Relaxed structures: Cs2AgIrCl6

In Cs2AgIrCl6, every Ag atom was replaced by Na, Cu or Au. Each began in the structure of Cs2AgIrCl6, and the atoms and the lattice relaxed within its symmetry.

Cs2AgIrCl6 (Fm-3m), relaxed in r2SCAN (VASP):
{"group": "Fm-3m", "cell": {"a": 10.212}, "sites": [["Ag", "4a", 0, 0, 0], ["Cl", "24e", 0, 0, 0.2665], ["Cs", "8c", 0.25, 0.25, 0.25], ["Ir", "4b", 0, 0, 0.5]]}

Cs2NaIrCl6 (Fm-3m), relaxed in HSE06 (VASP):
{"group": "Fm-3m", "cell": {"a": 10.394}, "sites": [["Cl", "24e", 0, 0, 0.2726], ["Cs", "8c", 0.25, 0.25, 0.25], ["Ir", "4b", 0, 0, 0.5], ["Na", "4a", 0, 0, 0]]}

Cs2NaIrCl6 (Fm-3m), relaxed in PBEsol (GPAW):
{"group": "Fm-3m", "cell": {"a": 10.198}, "sites": [["Cl", "24e", 0, 0, 0.2703], ["Cs", "8c", 0.25, 0.25, 0.25], ["Ir", "4b", 0, 0, 0.5], ["Na", "4a", 0, 0, 0]]}

Cs2CuIrCl6 (Fm-3m), unstable to distortion according to a learned potential, relaxed in PBEsol (GPAW):
{"group": "Fm-3m", "cell": {"a": 9.783}, "sites": [["Cl", "24e", 0, 0, 0.2566], ["Cs", "8c", 0.25, 0.25, 0.25], ["Cu", "4a", 0, 0, 0], ["Ir", "4b", 0, 0, 0.5]]}

Cs2AuIrCl6 (Fm-3m), unstable to distortion according to a learned potential, relaxed in PBEsol (GPAW):
{"group": "Fm-3m", "cell": {"a": 10.041}, "sites": [["Au", "4a", 0, 0, 0], ["Cl", "24e", 0, 0, 0.2641], ["Cs", "8c", 0.25, 0.25, 0.25], ["Ir", "4b", 0, 0, 0.5]]}

Cs2AuIrCl6 (Fm-3m), unstable to distortion according to a learned potential, relaxed in r2SCAN (VASP):
{"group": "Fm-3m", "cell": {"a": 10.19}, "sites": [["Au", "4a", 0, 0, 0], ["Cl", "24e", 0, 0, 0.2649], ["Cs", "8c", 0.25, 0.25, 0.25], ["Ir", "4b", 0, 0, 0.5]]}

Cs2NaIrCl6 (Fm-3m), held on the lattice of Cs2AgIrCl6, relaxed in HSE06 (VASP):
{"group": "Fm-3m", "cell": {"a": 10.299}, "sites": [["Cl", "24e", 0, 0, 0.271], ["Cs", "8c", 0.25, 0.25, 0.25], ["Ir", "4b", 0, 0, 0.5], ["Na", "4a", 0, 0, 0]]}

Cs2NaIrCl6 (Fm-3m), held on the lattice of Cs2AgIrCl6, relaxed in PBEsol (GPAW):
{"group": "Fm-3m", "cell": {"a": 10.043}, "sites": [["Cl", "24e", 0, 0, 0.2678], ["Cs", "8c", 0.25, 0.25, 0.25], ["Ir", "4b", 0, 0, 0.5], ["Na", "4a", 0, 0, 0]]}

Cs2NaIrCl6 (Fm-3m), held on the lattice of Cs2AgIrCl6, relaxed in r2SCAN (VASP):
{"group": "Fm-3m", "cell": {"a": 10.212}, "sites": [["Cl", "24e", 0, 0, 0.2682], ["Cs", "8c", 0.25, 0.25, 0.25], ["Ir", "4b", 0, 0, 0.5], ["Na", "4a", 0, 0, 0]]}
